Computed properties of IrPtNi2Al4 (I4mm)

The starting structure is that of NiAl (Pm-3m), with 1/4 of the Ni replaced by Pt and 1/4 of the Ni replaced by Ir in one ordered arrangement.

We optimised the atoms and lattice with plane-wave r2SCAN in our DFT code, keeping the symmetry. We then ran the hybrid HSE06 (our DFT code) and the hybrid HSE12s+SOC (our DFT code) on the result. For comparison we relaxed it with PBEsol (our DFT code).

Computing times, on virtual CPUs of a shared AMD EPYC server
Method | k-points | One run
r2SCAN (our DFT code) | 10×10×10 | 90 s on 1 CPU
r2SCAN (VASP) | 10×10×10 | not given
PBEsol (our DFT code) | 10×10×10 | 68 s on 1 CPU
TM (VASP) | 10×10×10 | not given
r2SCAN (our DFT code, second run) | 10×10×10 | 57 s on 1 CPU
HSE06 (our DFT code) | 8×8×8 | 74 s on 8 CPUs
HSE12s+SOC (our DFT code) | 8×8×8 | 3.7 min on 16 CPUs
One run is the wall time to compute the 8-atom cell from scratch, at fixed geometry with those k-points, plus any analysis of its bands, orbitals and charges, which differs between methods.

The properties listed below are for a state with no moment on Ni. HSE06 tends to make a metal's bands too wide and its moments too large, so a GGA is often nearer to measurement. HSE12s+SOC tends to make a metal's bands too wide and its moments too large, so a GGA is often nearer to measurement. HSE12s is a refit of the screened hybrid HSE06, with more exact exchange of half the range. The density of states is a broadened average over interpolated bands, and can be 20% or more from the value at the Fermi level itself.

data_IrPtNi2Al4
_symmetry_space_group_name_H-M 'I4mm'
_symmetry_Int_Tables_number 107
_cell_length_a 4.061
_cell_length_b 4.061
_cell_length_c 12.597
_cell_angle_alpha 90
_cell_angle_beta 90
_cell_angle_gamma 90
loop_
_atom_site_label
_atom_site_fract_x
_atom_site_fract_y
_atom_site_fract_z
Al1 0 0.5 0.3739
Al2 0 0.5 0.1271
Ni1 0 0 0.9961
Ni2 0 0 0.2458
Ir1 0 0 0.7536
Pt1 0 0 0.5024

Formation energy (eV/atom): r2SCAN gives −0.833, PBEsol gives −0.790
Volume per atom (Å³): r2SCAN gives 12.98, PBEsol gives 12.94
Bulk modulus (GPa): PBEsol gives 194
Density of states at E_F (states/eV per atom): r2SCAN gives 0.44, HSE06 gives 0.29, PBEsol gives 0.45, HSE12s+SOC gives 0.30
Shear modulus (GPa): PBEsol gives 62
Debye temperature from elasticity (K): PBEsol gives 357
Highest phonon at Γ (cm⁻¹): PBEsol gives 362

It has no band gap in r2SCAN. It has none in HSE06 or HSE12s+SOC either.

At 0 K, PBEsol finds no imaginary vibration at the zone centre.